Relaxed structures: GeO2

Films of GeO2 with (001) faces were cut to different thicknesses. Each has the bulk's composition, and bare surfaces. The in-plane lattice was held at the bulk's, and all atoms relaxed.

The (001) surface of GeO2 (P42/mnm), 5.8 Å film, relaxed in PBEsol (VASP):
12
Lattice="4.426 0 0 0 4.426 0 0 0 17.3279" pbc="T T F"
O 3.32 1.107 5.794
O 1.107 3.32 5.794
Ge 0 0 6.683
Ge 2.213 2.213 6.683
O 1.107 1.107 7.57
O 3.32 3.32 7.57
O 3.32 1.107 9.758
O 1.107 3.32 9.758
Ge 0 0 10.644
Ge 2.213 2.213 10.644
O 1.107 1.107 11.534
O 3.32 3.32 11.534
